Relaxed structures: Hf8Ga2C3N3

One point defect at a time was put into Hf8Ga2C3N3: N vacancy (site 2 of 2); Hf vacancy (next to 3 N). The perfect cell has 48 atoms. Its lattice was held, and the atoms relaxed.

A neutral N vacancy (site 2 of 2) in Hf8Ga2C3N3 (P-3m1), 48-atom cell, relaxed in r2SCAN:
{"group": "P31m", "cell": {"a": 5.642, "c": 24.25}, "sites": [["C", "1a", 0, 0, 0.113], ["C", "2b", "1/3", "2/3", 0.1127], ["C", "3c", 0, 0.3333, 0.9998], ["C", "3c", 0, 0.6667, 0.8868], ["Ga", "1a", 0, 0, 0.7469], ["Ga", "2b", "1/3", "2/3", 0.7471], ["Ga", "3c", 0, 0.6653, 0.2529], ["Hf", "1a", 0, 0, 0.5537], ["Hf", "1a", 0, 0, 0.9463], ["Hf", "2b", "1/3", "2/3", 0.5542], ["Hf", "2b", "1/3", "2/3", 0.9463], ["Hf", "3c", 0, 0.3333, 0.8388], ["Hf", "3c", 0, 0.3334, 0.1608], ["Hf", "3c", 0, 0.3346, 0.6575], ["Hf", "3c", 0, 0.344, 0.3426], ["Hf", "3c", 0, 0.6592, 0.4461], ["Hf", "3c", 0, 0.6663, 0.0533], ["N", "2b", "1/3", "2/3", 0.3943], ["N", "3c", 0, 0.3332, 0.5009], ["N", "3c", 0, 0.6699, 0.6061]]}

A neutral N vacancy (site 2 of 2) in Hf8Ga2C3N3 (P-3m1), 48-atom cell, relaxed in PBEsol:
{"group": "P31m", "cell": {"a": 5.606, "c": 24.131}, "sites": [["C", "1a", 0, 0, 0.8874], ["C", "2b", "1/3", "2/3", 0.8876], ["C", "3c", 0, 0.3333, 0.1128], ["C", "3c", 0, 0.6667, 0.0002], ["Ga", "1a", 0, 0, 0.253], ["Ga", "2b", "1/3", "2/3", 0.2529], ["Ga", "3c", 0, 0.3346, 0.7471], ["Hf", "1a", 0, 0, 0.0536], ["Hf", "1a", 0, 0, 0.4466], ["Hf", "2b", "1/3", "2/3", 0.0537], ["Hf", "2b", "1/3", "2/3", 0.4459], ["Hf", "3c", 0, 0.3336, 0.9467], ["Hf", "3c", 0, 0.3434, 0.5533], ["Hf", "3c", 0, 0.6572, 0.6572], ["Hf", "3c", 0, 0.6657, 0.3431], ["Hf", "3c", 0, 0.6666, 0.8394], ["Hf", "3c", 0, 0.6667, 0.1609], ["N", "2b", "1/3", "2/3", 0.606], ["N", "3c", 0, 0.3304, 0.3935], ["N", "3c", 0, 0.6675, 0.4996]]}

A neutral Hf vacancy (next to 3 N) in Hf8Ga2C3N3 (P-3m1), 48-atom cell, relaxed in r2SCAN:
{"group": "P31m", "cell": {"a": 5.642, "c": 24.25}, "sites": [["C", "1a", 0, 0, 0.0014], ["C", "2b", "1/3", "2/3", 0.0015], ["C", "3c", 0, 0.3289, 0.8889], ["C", "3c", 0, 0.6668, 0.114], ["Ga", "3c", 0, 0.3348, 0.253], ["Ga", "3c", 0, 0.584, 0.7472], ["Hf", "1a", 0, 0, 0.1622], ["Hf", "1a", 0, 0, 0.341], ["Hf", "1a", 0, 0, 0.8373], ["Hf", "2b", "1/3", "2/3", 0.162], ["Hf", "2b", "1/3", "2/3", 0.3421], ["Hf", "2b", "1/3", "2/3", 0.6537], ["Hf", "2b", "1/3", "2/3", 0.842], ["Hf", "3c", 0, 0.3311, 0.445], ["Hf", "3c", 0, 0.3333, 0.0547], ["Hf", "3c", 0, 0.6675, 0.9478], ["Hf", "3c", 0, 0.6812, 0.5539], ["N", "1a", 0, 0, 0.4973], ["N", "2b", "1/3", "2/3", 0.4989], ["N", "3c", 0, 0.3496, 0.6031], ["N", "3c", 0, 0.6664, 0.3936]]}

A neutral Hf vacancy (next to 3 N) in Hf8Ga2C3N3 (P-3m1), 48-atom cell, relaxed in PBEsol:
{"group": "P31m", "cell": {"a": 5.606, "c": 24.131}, "sites": [["C", "1a", 0, 0, 0.9988], ["C", "2b", "1/3", "2/3", 0.9987], ["C", "3c", 0, 0.3332, 0.8865], ["C", "3c", 0, 0.6703, 0.111], ["Ga", "3c", 0, 0.3993, 0.253], ["Ga", "3c", 0, 0.6652, 0.7471], ["Hf", "1a", 0, 0, 0.1623], ["Hf", "1a", 0, 0, 0.6584], ["Hf", "1a", 0, 0, 0.8381], ["Hf", "2b", "1/3", "2/3", 0.158], ["Hf", "2b", "1/3", "2/3", 0.3466], ["Hf", "2b", "1/3", "2/3", 0.6574], ["Hf", "2b", "1/3", "2/3", 0.8383], ["Hf", "3c", 0, 0.3198, 0.4462], ["Hf", "3c", 0, 0.3327, 0.0523], ["Hf", "3c", 0, 0.6667, 0.9454], ["Hf", "3c", 0, 0.6683, 0.5546], ["N", "1a", 0, 0, 0.5024], ["N", "2b", "1/3", "2/3", 0.5007], ["N", "3c", 0, 0.3335, 0.6068], ["N", "3c", 0, 0.6522, 0.3962]]}
